Computed properties of PtCo5Al6 (Cmmm)

This crystal was derived from IrCo5Al6 (Cmmm) by replacing Ir by Pt.

Method
PBEsol: plane-wave DFT, gave the structure
HSE06: hybrid DFT, relaxed for itself
SevenNet-l3i5: machine-learned potential, relaxed for itself
r2SCAN: meta-GGA DFT, relaxed for itself

Computing times, on virtual CPUs of a shared AMD EPYC server
Method | k-points | One run
PBEsol | 8×8×5 | 74 s on 1 CPU
r2SCAN | 8×8×5 | 91 s on 1 CPU
HSE06 | 8×8×5 | 66 s on 16 CPUs
SevenNet-l3i5 | n/a | under 1 s on 1 CPU
PBEsol+DMFT (w2dynamics) | 10×6×10 | not given
One run is the wall time to compute the 12-atom cell from scratch, at fixed geometry with those k-points, plus any analysis of its bands, orbitals and charges, which differs between methods. DMFT's k-points and times are for primitive cells, which can have fewer atoms, and one run covers its bands and all the iterations of its loop.

HSE06 tends to make a metal's bands too wide and its moments too large, so a GGA is often nearer to measurement. The density of states is a broadened average over interpolated bands, and can be 20% or more from the value at the Fermi level itself. The spins were started parallel, and another order may lie lower.

Structure
data_PtCo5Al6
_symmetry_space_group_name_H-M 'Cmmm'
_symmetry_Int_Tables_number 65
_cell_length_a 4.051
_cell_length_b 12.152
_cell_length_c 5.755
_cell_angle_alpha 90
_cell_angle_beta 90
_cell_angle_gamma 90
loop_
_atom_site_label
_atom_site_fract_x
_atom_site_fract_y
_atom_site_fract_z
Al1 0 0.5 0.2356
Al2 0 0.1719 0.2439
Co1 0 0 0
Co2 0 0.3345 0
Co3 0 0.3344 0.5
Pt1 0 0 0.5

Stability
At 0 K, PBEsol finds no imaginary vibration at the zone centre.

Properties
Property | Method and value
Formation energy (eV/atom) | PBEsol gives −0.660, SevenNet-l3i5 gives −0.698
Spin moment per atom (μB) | PBEsol gives 0.12, HSE06 gives 0.42, r2SCAN gives 0.20
Volume per atom (Å³) | PBEsol gives 11.80, SevenNet-l3i5 gives 12.13
Bulk modulus (GPa) | PBEsol gives 192, SevenNet-l3i5 gives 187
Density of states within 0.4 eV of E_F (states/eV per atom) | PBEsol gives 0.50, HSE06 gives 0.30, r2SCAN gives 0.38
Shear modulus (GPa) | PBEsol gives 76, SevenNet-l3i5 gives 67
Debye temperature from elasticity (K) | PBEsol gives 462, SevenNet-l3i5 gives 437
Highest phonon at Γ (cm⁻¹) | PBEsol gives 406, SevenNet-l3i5 gives 381

It has no band gap in PBEsol, and the states at the Fermi level are mainly Co d. It has none in HSE06 either. Dynamical mean-field theory (PBEsol+DMFT in w2dynamics; U = 7.3 eV and J = 0.88 eV on Co d) describes the paramagnet at 600 K. Such results depend on U and J. The paramagnet is a Fermi liquid. It has a mass enhancement of 1.6 and no large unscreened d moment.